Mn2ZnS3 (Immm)

The starting structure is that of MnS (R-3m), with 1/3 of the Mn replaced by Zn in one ordered arrangement.

We optimised the atoms and lattice with plane-wave PBEsol, keeping the symmetry. We then ran the hybrid HSE03 on the result. For comparison we relaxed it with the machine-learned potential PET-OMat-S.

Computing times, on virtual CPUs of a shared Intel Xeon (Granite Rapids) server
Method | k-points | One run
PBEsol | 10×10×10 | 59 s on 4 CPUs
HSE03 | 6×6×6 | 3.5 min on 4 CPUs
PET-OMat-S | n/a | under 1 s on 1 CPU
One run is the wall time to compute the 6-atom cell from scratch, at fixed geometry with those k-points, plus any analysis of its bands, orbitals and charges, which differs between methods.

The formation energy's elemental references include antiferromagnetic fcc Mn and the S8 molecule. The density of states is a broadened average over interpolated bands, and can be 20% or more from the value at the Fermi level itself. Bulk Mn2ZnS3 was computed with parallel spins. At its relaxed geometry under PBEsol, the lower of two antiparallel starts ends about 125 meV per magnetic atom lower, so the moment, gap and stability given are not the ground state's.

The crystal is orthorhombic (Immm). Its primitive cell in extended XYZ format, in Å:
6
Lattice="5.8886 -1.7501 0.0193 5.8886 1.7501 0.0193 -2.1173 0 4.5032" pbc="T T T"
S 7.503 0 0.778
S -1.059 0 2.252
S 2.157 0 3.763
Mn 3.234 0 1.521
Mn 6.426 0 3.021
Zn 0 0 0

Property | PBEsol | PET-OMat-S | HSE03
Formation energy (eV/atom) | −0.473 | −0.511 | n/a
Spin moment per atom (μB) | 1.42 | n/a | 1.67
Volume per atom (Å³) | 15.49 | 17.16 | n/a
Bulk modulus (GPa) | 67 | 61 | n/a
Density of states at E_F (states/eV per atom) | 0.53 | n/a | n/a
Shear modulus (GPa) | 43 | 38 | n/a
Debye temperature from elasticity (K) | 393 | 378 | n/a
Highest phonon at Γ (cm⁻¹) | 272 | 243 | n/a

It has no band gap in PBEsol, and the states at the Fermi level are mainly Mn d.

At 0 K, PBEsol finds no imaginary vibration at the zone centre.